Relaxed structures: YPt2Cu

One point defect at a time was put into YPt2Cu: Cu vacancy; Pt vacancy; Y-on-Pt antisite. The perfect cell has 32 atoms. Its lattice was held, and the atoms relaxed.

A neutral Cu vacancy in YPt2Cu (P4/mmm), 32-atom cell, relaxed in r2SCAN:
{"group": "I4/mmm", "cell": {"a": 8.255, "c": 15.672}, "sites": [["Cu", "2b", 0, 0, 0.5], ["Cu", "4c", 0, 0.5, 0], ["Cu", "4d", 0, 0.5, 0.25], ["Cu", "4e", 0, 0, 0.2502], ["Pt", "16n", 0, 0.2492, 0.3774], ["Pt", "16n", 0, 0.2516, 0.1287], ["Y", "8f", 0.25, 0.25, 0.25], ["Y", "8h", 0.24, 0.24, 0]]}

A neutral Cu vacancy in YPt2Cu (P4/mmm), 32-atom cell, relaxed in PBEsol:
{"group": "I4/mmm", "cell": {"a": 8.161, "c": 15.631}, "sites": [["Cu", "2a", 0, 0, 0], ["Cu", "4c", 0, 0.5, 0], ["Cu", "4d", 0, 0.5, 0.25], ["Cu", "4e", 0, 0, 0.2491], ["Pt", "16n", 0, 0.2494, 0.1226], ["Pt", "16n", 0, 0.2513, 0.3714], ["Y", "8f", 0.25, 0.25, 0.25], ["Y", "8h", 0.2399, 0.2399, 0.5]]}

A neutral Pt vacancy in YPt2Cu (P4/mmm), 32-atom cell, relaxed in r2SCAN:
{"group": "Immm", "cell": {"a": 8.255, "b": 8.255, "c": 15.672}, "sites": [["Cu", "8l", 0, 0.2534, 0.3757], ["Cu", "8l", 0, 0.2593, 0.13], ["Pt", "2b", 0, 0.5, 0.5], ["Pt", "2c", 0, 0, 0.5], ["Pt", "2d", 0, 0.5, 0], ["Pt", "4i", 0, 0, 0.2468], ["Pt", "4j", 0, 0.5, 0.2562], ["Pt", "8k", 0.25, 0.25, 0.25], ["Pt", "8n", 0.2491, 0.2541, 0], ["Y", "8m", 0.2405, 0, 0.1198], ["Y", "8m", 0.2492, 0, 0.373]]}

A neutral Pt vacancy in YPt2Cu (P4/mmm), 32-atom cell, relaxed in PBEsol:
{"group": "Immm", "cell": {"a": 8.161, "b": 8.161, "c": 15.631}, "sites": [["Cu", "8l", 0, 0.2535, 0.3756], ["Cu", "8l", 0, 0.2594, 0.1298], ["Pt", "2b", 0, 0.5, 0.5], ["Pt", "2c", 0, 0, 0.5], ["Pt", "2d", 0, 0.5, 0], ["Pt", "4i", 0, 0, 0.2472], ["Pt", "4j", 0, 0.5, 0.2563], ["Pt", "8k", 0.25, 0.25, 0.25], ["Pt", "8n", 0.249, 0.2545, 0], ["Y", "8m", 0.2398, 0, 0.1196], ["Y", "8m", 0.2492, 0, 0.373]]}

A neutral Y-on-Pt antisite in YPt2Cu (P4/mmm), 32-atom cell, relaxed in r2SCAN:
{"group": "Immm", "cell": {"a": 8.255, "b": 8.255, "c": 15.672}, "sites": [["Cu", "8l", 0, 0.2515, 0.3657], ["Cu", "8l", 0, 0.2573, 0.1251], ["Pt", "2a", 0, 0, 0], ["Pt", "2c", 0, 0, 0.5], ["Pt", "2d", 0, 0.5, 0], ["Pt", "4i", 0, 0, 0.2543], ["Pt", "4j", 0, 0.5, 0.2511], ["Pt", "8k", 0.25, 0.25, 0.25], ["Pt", "8n", 0.2443, 0.2417, 0], ["Y", "2b", 0, 0.5, 0.5], ["Y", "8m", 0.2353, 0, 0.1319], ["Y", "8m", 0.25, 0.5, 0.1226]]}

A neutral Y-on-Pt antisite in YPt2Cu (P4/mmm), 32-atom cell, relaxed in PBEsol:
{"group": "Immm", "cell": {"a": 8.161, "b": 8.161, "c": 15.631}, "sites": [["Cu", "8l", 0, 0.2439, 0.3748], ["Cu", "8l", 0, 0.2495, 0.1331], ["Pt", "2b", 0, 0.5, 0.5], ["Pt", "2c", 0, 0, 0.5], ["Pt", "2d", 0, 0.5, 0], ["Pt", "4i", 0, 0, 0.249], ["Pt", "4j", 0, 0.5, 0.2466], ["Pt", "8k", 0.25, 0.25, 0.25], ["Pt", "8n", 0.2445, 0.2566, 0.5], ["Y", "2a", 0, 0, 0], ["Y", "8m", 0.2367, 0.5, 0.3687], ["Y", "8m", 0.2499, 0, 0.377]]}
